Relaxed structures: Ta2MoZn

In Ta2MoZn, one Zn atom in 8 was replaced by Ga or In. All runs used one cell of 32 atoms, in which the atoms and the lattice relaxed.

Ga substituting for Zn in Ta2MoZn (P4/mmm), 1 in 8, relaxed in r2SCAN:
{"group": "I4/mmm", "cell": {"a": 9.272, "c": 12.164}, "sites": [["Ga", "2a", 0, 0, 0], ["Mo", "4d", 0, 0.5, 0.25], ["Mo", "4e", 0, 0, 0.2489], ["Mo", "8f", 0.25, 0.25, 0.25], ["Ta", "16n", 0, 0.25, 0.3729], ["Ta", "16n", 0, 0.2509, 0.1263], ["Zn", "2b", 0, 0, 0.5], ["Zn", "4c", 0, 0.5, 0], ["Zn", "8h", 0.2482, 0.2482, 0.5]]}

In substituting for Zn in Ta2MoZn (P4/mmm), 1 in 8, relaxed in r2SCAN:
{"group": "I4/mmm", "cell": {"a": 9.292, "c": 12.261}, "sites": [["In", "2a", 0, 0, 0], ["Mo", "4d", 0, 0.5, 0.25], ["Mo", "4e", 0, 0, 0.2511], ["Mo", "8f", 0.25, 0.25, 0.25], ["Ta", "16n", 0, 0.2495, 0.374], ["Ta", "16n", 0, 0.255, 0.13], ["Zn", "2b", 0, 0, 0.5], ["Zn", "4c", 0, 0.5, 0], ["Zn", "8h", 0.2492, 0.2492, 0]]}
